TaNb4Ru5 (C2/m)

The starting structure is that of NbRu (Pm-3m), with 1/5 of the Nb replaced by Ta in one ordered arrangement.

Structure relaxed by r2SCAN in our DFT code. Relaxed separately: PBEsol (our DFT code) and the machine-learned potential SevenNet-0.

Computing times, on virtual CPUs of a shared Intel Xeon (Granite Rapids) server
Method | k-points | One run
r2SCAN (our DFT code) | 8×8×6 | 99 s on 6 CPUs
r2SCAN (VASP) | 8×8×6 | not given
PBEsol (our DFT code) | 8×8×6 | 1.7 min on 4 CPUs
SevenNet-0 | n/a | under 1 s on 1 CPU
One run is the wall time to compute the 10-atom cell from scratch, at fixed geometry with those k-points, plus any analysis of its bands, orbitals and charges, which differs between methods.

The density of states is a broadened average over interpolated bands, and can be 20% or more from the value at the Fermi level itself.

The crystal is monoclinic (C2/m). Its primitive cell in POSCAR format:
TaNb4Ru5
1.0
7.173 -2.1858 -0.27
7.173 2.1858 -0.27
-1.8085 0 5.0944
Nb Ru Ta
4 5 1
Direct
0.2076 0.2076 0.8436
0.3899 0.3899 0.5451
0.6101 0.6101 0.4549
0.7924 0.7924 0.1564
0 0 0.5
0.1867 0.1867 0.3182
0.4126 0.4126 0.0825
0.5874 0.5874 0.9175
0.8133 0.8133 0.6818
0 0 0

Property | Method and value
Formation energy (eV/atom) | r2SCAN gives −0.347, PBEsol gives −0.278, SevenNet-0 gives −0.236
Volume per atom (Å³) | r2SCAN gives 15.76, PBEsol gives 15.47, SevenNet-0 gives 16.21
Bulk modulus (GPa) | SevenNet-0 gives 207
Density of states at E_F (states/eV per atom) | r2SCAN gives 0.67, PBEsol gives 0.70
Highest phonon at Γ (cm⁻¹) | PBEsol gives 247, SevenNet-0 gives 152

It has no band gap in r2SCAN, and the states at the Fermi level are mainly Nb d and Ru d.

At 0 K, PBEsol finds no imaginary vibration at the zone centre, though SevenNet-0 finds a vibration that is very soft or unstable.